Cubic La2ZnGe from first principles

The starting structure is a calculated one from the Alexandria database (agm002193530).

We optimised the atoms and lattice with plane-wave r2SCAN in our DFT code, keeping the symmetry. For comparison we relaxed it with the hybrid HSE06 (our DFT code).

Computing times, on virtual CPUs of a shared AMD EPYC server
Method | k-points | One run
r2SCAN (our DFT code) | 8×8×8 | 21 s on 1 CPU
r2SCAN (VASP) | 8×8×8 | not given
mBEEF (VASP) | 8×8×8 | not given
HSE06 (our DFT code) | 7×7×7 | 24 s on 4 CPUs
HISS+SOC (our DFT code) | 7×7×7 | 76 s on 12 CPUs
One run is the wall time to compute the 4-atom cell from scratch, at fixed geometry with those k-points, plus any analysis of its bands, orbitals and charges, which differs between methods.

The plasma energy is the unscreened one, from the bands' slopes on the Fermi surface, which was sampled on a fine grid of its own, and not on the k-mesh. It is not the plasmon's energy, which is shifted by transitions between bands. Among metals that have been measured, Drude fits to optical data mostly come within 10% of such values for simple and noble metals. They are up to about 40% lower for transition metals and their compounds, and lower still for strongly correlated ones. The product ρλ of resistivity and mean free path follows from the Fermi surface alone, which was sampled on a fine grid of its own, and not on the k-mesh. It assumes one mean free path λ for all electrons, and gives neither ρ nor λ by itself. The smaller it is, the less resistivity a thin film's or wire's surfaces add. As a guide to real films it is rough: among metals that have been measured, fits to resistivity against thickness match it for some, and are larger for most, at times tenfold. HSE06 tends to make a metal's bands too wide and its moments too large, so a GGA is often nearer to measurement.

The crystal is cubic (Fm-3m). Its primitive cell in extended XYZ format, in Å:
4
Lattice="0 3.7448 3.7448 3.7448 0 3.7448 3.7448 3.7448 0" pbc="T T T"
Zn 0 0 0
Ge 3.745 3.745 3.745
La 1.872 1.872 1.872
La 5.617 5.617 5.617

At 0 K, PBEsol in our DFT code finds no imaginary vibration in a supercell of 32 atoms.

Property | r2SCAN | HSE06
Formation energy (eV/atom) | −0.592 | −0.604
Volume per atom (Å³) | 26.26 | 26.32
Drude plasma energy (mean over directions), in eV | 3.85 | n/a
Resistivity times mean free path, ρλ (mean over directions), in 10⁻¹⁶ Ω m² | 19.3 | n/a

It has no band gap in r2SCAN. It has none in HSE06 or HISS+SOC either. r2SCAN in the program GPAW has no result, as it didn't converge within the allowed steps. LDA in the program GPAW has no result, as it didn't converge within the allowed steps.